Relaxed structures: Cs2PtC2

Biaxial strain was applied to Cs2PtC2 in the (10-10) plane. Positive strain is tensile. Indices refer to the conventional cell of the ordered crystal (P-3m1). The atoms and the rest of the lattice relaxed, so that the only stress is the imposed one.

Cs2PtC2 (P-3m1), -0.75% biaxial strain in the (10-10) plane, relaxed in r2SCAN (VASP):
{"group": "C2/m", "cell": {"a": 9.948, "b": 5.66, "c": 5.174, "beta": 90.61}, "sites": [["C", "4i", 0.0003, 0, 0.8777], ["Cs", "4i", 0.167, 0.5, 0.222], ["Pt", "2c", 0, 0, 0.5]]}

Cs2PtC2 (P-3m1), -0.75% biaxial strain in the (10-10) plane, relaxed in PBE (Quantum ESPRESSO):
{"group": "C2/m", "cell": {"a": 10.016, "b": 5.701, "c": 5.198, "beta": 90.43}, "sites": [["C", "4i", 0.0003, 0, 0.8774], ["Cs", "4i", 0.1668, 0.5, 0.2269], ["Pt", "2c", 0, 0, 0.5]]}

Cs2PtC2 (P-3m1), -1.5% biaxial strain in the (10-10) plane, relaxed in r2SCAN (VASP):
{"group": "C2/m", "cell": {"a": 10.033, "b": 5.617, "c": 5.135, "beta": 91.76}, "sites": [["C", "4i", 0.0008, 0, 0.8771], ["Cs", "4i", 0.1674, 0.5, 0.2204], ["Pt", "2c", 0, 0, 0.5]]}

Cs2PtC2 (P-3m1), -1.5% biaxial strain in the (10-10) plane, relaxed in PBE (Quantum ESPRESSO):
{"group": "C2/m", "cell": {"a": 10.088, "b": 5.658, "c": 5.159, "beta": 91.18}, "sites": [["C", "4i", 0.0006, 0, 0.8768], ["Cs", "4i", 0.1668, 0.5, 0.2253], ["Pt", "2c", 0, 0, 0.5]]}

Cs2PtC2 (P-3m1), -2.25% biaxial strain in the (10-10) plane, relaxed in r2SCAN (VASP):
{"group": "C2/m", "cell": {"a": 10.16, "b": 5.575, "c": 5.101, "beta": 94.26}, "sites": [["C", "4i", 0.0013, 0, 0.8767], ["Cs", "4i", 0.1676, 0.5, 0.2184], ["Pt", "2c", 0, 0, 0.5]]}

Cs2PtC2 (P-3m1), -2.25% biaxial strain in the (10-10) plane, relaxed in PBE (Quantum ESPRESSO):
{"group": "C2/m", "cell": {"a": 10.183, "b": 5.615, "c": 5.121, "beta": 92.55}, "sites": [["C", "4i", 0.0011, 0, 0.8764], ["Cs", "4i", 0.1668, 0.5, 0.2237], ["Pt", "2c", 0, 0, 0.5]]}

Cs2PtC2 (P-3m1), -2.25% biaxial strain in the (10-10) plane, relaxed in AM05 (VASP):
{"group": "C2/m", "cell": {"a": 10.137, "b": 5.552, "c": 5.093, "beta": 95.15}, "sites": [["C", "4i", 0.0015, 0, 0.8758], ["Cs", "4i", 0.1666, 0.5, 0.226], ["Pt", "2c", 0, 0, 0.5]]}

Cs2PtC2 (P-3m1), -2.25% biaxial strain in the (10-10) plane, other dimensions held, relaxed in r2SCAN (VASP):
{"group": "C2/m", "cell": {"a": 9.878, "b": 5.575, "c": 5.095, "beta": 90.0}, "sites": [["C", "4i", 0.0005, 0, 0.8766], ["Cs", "4i", 0.1674, 0.5, 0.219], ["Pt", "2c", 0, 0, 0.5]]}

Cs2PtC2 (P-3m1), -2.25% biaxial strain in the (10-10) plane, other dimensions held, relaxed in PBE (Quantum ESPRESSO):
{"group": "C2/m", "cell": {"a": 9.949, "b": 5.615, "c": 5.119, "beta": 90.0}, "sites": [["C", "4i", 0.0005, 0, 0.8763], ["Cs", "4i", 0.1671, 0.5, 0.2234], ["Pt", "2c", 0, 0, 0.5]]}
